Relaxed structures: Ba3HfZr2O9

In Ba3HfZr2O9, every Ba atom was replaced by Sr or Pb. Each began in the structure of Ba3HfZr2O9, and the atoms and the lattice relaxed within its symmetry.

Pb3HfZr2O9 (P4/mmm), held on the lattice of Ba3HfZr2O9, relaxed in PBE (VASP):
{"group": "P4/mmm", "cell": {"a": 4.224, "c": 12.675}, "sites": [["Hf", "1b", 0, 0, 0.5], ["O", "1a", 0, 0, 0], ["O", "2e", 0, 0.5, 0.5], ["O", "2g", 0, 0, 0.335], ["O", "4i", 0, 0.5, 0.1673], ["Pb", "1c", 0.5, 0.5, 0], ["Pb", "2h", 0.5, 0.5, 0.3348], ["Zr", "2g", 0, 0, 0.1673]]}
